Relaxed structures: Ta2PdS6

One point defect at a time was put into Ta2PdS6: S vacancy (site 1 of 3); Pd-on-S antisite (site 3 of 3); H interstitial. The perfect cell has 27 atoms. Its lattice was held, and the atoms relaxed.

Ta2PdS6 (C2/m), relaxed in rev-vdW-DF2 (VASP):
{"group": "C2/m", "cell": {"a": 11.844, "b": 3.265, "c": 9.971, "beta": 115.67}, "sites": [["Pd", "2a", 0, 0, 0], ["S", "4i", 0.0103, 0, 0.2411], ["S", "4i", 0.1592, 0.5, 0.5403], ["S", "4i", 0.2192, 0, 0.1272], ["Ta", "4i", 0.1835, 0.5, 0.2924]]}

A neutral S vacancy (site 1 of 3) in Ta2PdS6 (C2/m), 27-atom cell, relaxed in rev-vdW-DF2 (VASP):
26
Lattice="5.9219 -4.8972 0.0559 5.9219 4.8972 0.0559 -4.4044 0 8.9452" pbc="T T T"
Pd 0.03 0 0.085
S 7.958 -1.627 1.21
S 7.958 1.627 1.21
S 2.023 0 1.434
S 4.933 -1.579 2.144
S 4.933 1.579 2.144
S -1.008 0 2.194
Ta 6.646 -3.157 2.638
Ta 6.646 3.157 2.638
Ta 6.823 0 2.669
S 2.022 -3.209 4.098
S 2.022 3.209 4.098
S -0.371 -1.589 4.836
S -0.371 1.589 4.836
S 5.465 0 4.923
Ta 6.598 -1.63 6.447
Ta 0.597 0 6.419
Ta 6.598 1.63 6.447
S 2.46 -1.591 6.779
S 2.46 1.591 6.779
S 8.41 0 6.951
S -0.537 -1.647 7.85
S -0.537 1.647 7.85
S 5.451 0 7.928
Pd 1.528 -1.617 8.966
Pd 1.528 1.617 8.966

A neutral Pd-on-S antisite (site 3 of 3) in Ta2PdS6 (C2/m), 27-atom cell, relaxed in rev-vdW-DF2 (VASP):
27
Lattice="5.9219 -4.8972 0.0559 5.9219 4.8972 0.0559 -4.4044 0 8.9452" pbc="T T T"
Pd -0.005 0 0.015
S 7.954 -1.677 1.22
Pd 2.329 0 1.222
S 7.954 1.677 1.22
S 4.951 -1.595 2.196
S -0.93 0 2.155
S 4.951 1.595 2.196
Ta 0.83 -1.651 2.65
Ta 6.818 0 2.683
Ta 0.83 1.651 2.65
S 2.058 0 4.011
S 1.983 -3.269 4.156
S 1.983 3.269 4.156
S 5.411 -3.263 4.92
S 5.44 0 4.906
S 5.411 3.263 4.92
Ta 0.623 0 6.347
Ta 6.545 -1.617 6.446
Ta 6.545 1.617 6.446
S 2.444 -1.63 6.827
S 2.444 1.63 6.827
S 8.392 0 6.92
S -0.524 -1.603 7.864
S 5.354 0 7.874
S -0.524 1.603 7.864
Pd 1.52 -1.661 8.998
Pd 1.52 1.661 8.998

A neutral H interstitial in Ta2PdS6 (C2/m), 27-atom cell, relaxed in rev-vdW-DF2 (VASP):
28
Lattice="5.9219 -4.8972 0.0559 5.9219 4.8972 0.0559 -4.4044 0 8.9452" pbc="T T T"
Pd 5.934 -1.596 0.061
Pd 5.934 1.667 0.061
S 7.985 -1.591 1.207
S 2.053 0.035 1.185
S 7.985 1.662 1.207
S 4.984 -1.582 2.211
S -0.922 0.035 2.158
S 4.984 1.653 2.211
Ta 0.865 -1.642 2.601
Ta 0.865 1.713 2.601
Ta 6.834 0.035 2.675
S 2.038 -3.22 4.126
S 2.038 3.29 4.126
S 1.929 0.035 4.2
H 3.321 0.035 4.202
S 5.447 -3.239 4.92
S 5.472 0.035 4.898
S 5.447 3.309 4.92
Ta 6.585 -1.601 6.428
Ta 0.641 0.035 6.426
Ta 6.585 1.672 6.428
S 2.475 -1.596 6.856
S 8.402 0.035 6.89
S 2.475 1.667 6.856
S -0.513 -1.61 7.853
S 5.423 0.035 7.884
S -0.513 1.681 7.853
Pd 1.537 -4.862 8.998
